Trigonal Mo6Cr6Fe from first principles

The starting structure is that of Fe7Mo6 (R-3m), with the Fe on one of its sites replaced by Cr.

VASP relaxed the atoms and the lattice in PBE, with PBE PAW potentials (Cr_pv, Fe_pv, Mo_pv), a 520 eV cutoff, Gaussian smearing of 0.1 eV and 6×6×6 k-points along the computed cell's own vectors. The spins are collinear and spin–orbit coupling is left out, so no moment has an orbital part. An atom's moment is the part within a sphere round it, so the atoms' moments needn't add up to the cell's.

Computing times, on virtual CPUs of a shared server
Method | k-points | Work | Runs | Total CPU time
PBE (VASP) | 6×6×6 | 1 cell of 13 atoms, relaxed | 7 | 25 h
A total includes any relaxation, mostly from another method's geometry, and further runs for band edges, spin states, other properties or references, whose cells and meshes can differ.

The PBE formation energy is against the pure elements, each relaxed by the same method, and has no fitted corrections. In a test on known compounds, such values lay typically 0.05 eV per atom from measured enthalpies, and over 0.18 in one case of ten.

Property | Method and value
Net spin moment of the 13-atom cell | PBE gives 0.00 μB
Formation energy | PBE gives 0.077 eV/atom
Volume | PBE gives 13.50 Å³ per atom

In PBE the state given has no atom with a moment of 0.1 μB or more, and no gap or one of under 0.1 eV. Its spins started with sizes of 3 μB on Cr and 3 μB on Fe. The crystal was first relaxed from a start with parallel spins, and two other patterns of signs were then tried at that geometry. Both ended with much the same moments as the first. An order that wasn't tried may lie lower. The relaxation kept the symmetry of the atoms and their starting spins. Any distortions of under 0.02 Å were then averaged out.

As the formation energy is positive, the crystal is unstable against its elements in this method.

The crystal is trigonal (R-3m). Its 13-atom cell in JSON:
{"lattice_angstrom": [[2.3915, 4.1421, 0.0], [-2.3915, 4.1421, 0.0], [0.0, -2.7614, 8.8615]], "species": ["Cr", "Cr", "Cr", "Cr", "Cr", "Cr", "Fe", "Mo", "Mo", "Mo", "Mo", "Mo", "Mo"], "fractional": [[0.5892, 0.0935, 0.7763], [0.0935, 0.0935, 0.7763], [0.9065, 0.9065, 0.2237], [0.9065, 0.4108, 0.2237], [0.0935, 0.5892, 0.7763], [0.4108, 0.9065, 0.2237], [0.0, 0.0, 0.0], [0.3513, 0.3513, 0.0539], [0.167, 0.167, 0.5009], [0.5466, 0.5466, 0.6397], [0.6487, 0.6487, 0.9461], [0.4534, 0.4534, 0.3603], [0.833, 0.833, 0.4991]]}

Spin moments in μB, in the same order of atoms:
PBE: 0.00 0.00 0.00 0.00 0.00 0.00 0.00 0.00 0.00 0.00 0.00 0.00 0.00